Relaxed structures: MnCl2

In MnCl2, every Mn atom was replaced by Fe, Co, Ni or Cd. Each began in the structure of MnCl2, and the atoms and the lattice relaxed within its symmetry.

MnCl2 (C2/m), spin-polarized, relaxed in vdW-DF-cx (SIESTA):
{"group": "C2/m", "cell": {"a": 6.284, "b": 3.64, "c": 6.221, "beta": 109.74}, "sites": [["Cl", "4i", 0.246, 0.5, 0.2406], ["Mn", "2a", 0, 0, 0]]}

FeCl2 (C2/m), spin-polarized, not the ground state, relaxed in rVV10 (our DFT code):
{"group": "C2/m", "cell": {"a": 6.316, "b": 3.51, "c": 6.144, "beta": 110.33}, "sites": [["Cl", "4i", 0.2495, 0, 0.7602], ["Fe", "2a", 0, 0, 0]]}

CoCl2 (C2/m), spin-polarized, relaxed in rVV10 (our DFT code):
{"group": "C2/m", "cell": {"a": 6.217, "b": 3.56, "c": 6.022, "beta": 110.29}, "sites": [["Cl", "4i", 0.2454, 0.5, 0.235], ["Co", "2a", 0, 0, 0]]}

NiCl2 (C2/m), spin-polarized, not the ground state, relaxed in rVV10 (our DFT code):
{"group": "C2/m", "cell": {"a": 6.068, "b": 3.504, "c": 6.017, "beta": 109.62}, "sites": [["Cl", "4i", 0.2446, 0.5, 0.2345], ["Ni", "2a", 0, 0, 0]]}

CdCl2 (started in R-3m), relaxed in vdW-DF-cx (SIESTA):
{"group": "C2/m", "cell": {"a": 6.649, "b": 3.839, "c": 6.267, "beta": 110.73}, "sites": [["Cd", "2a", 0, 0, 0], ["Cl", "4i", 0.2498, 0.5, 0.2493]]}

FeCl2 (C2/m), held on the lattice of MnCl2, spin-polarized, relaxed in rVV10 (our DFT code):
{"group": "C2/m", "cell": {"a": 6.382, "b": 3.694, "c": 6.155, "beta": 110.29}, "sites": [["Cl", "4i", 0.2457, 0.5, 0.2319], ["Fe", "2a", 0, 0, 0]]}
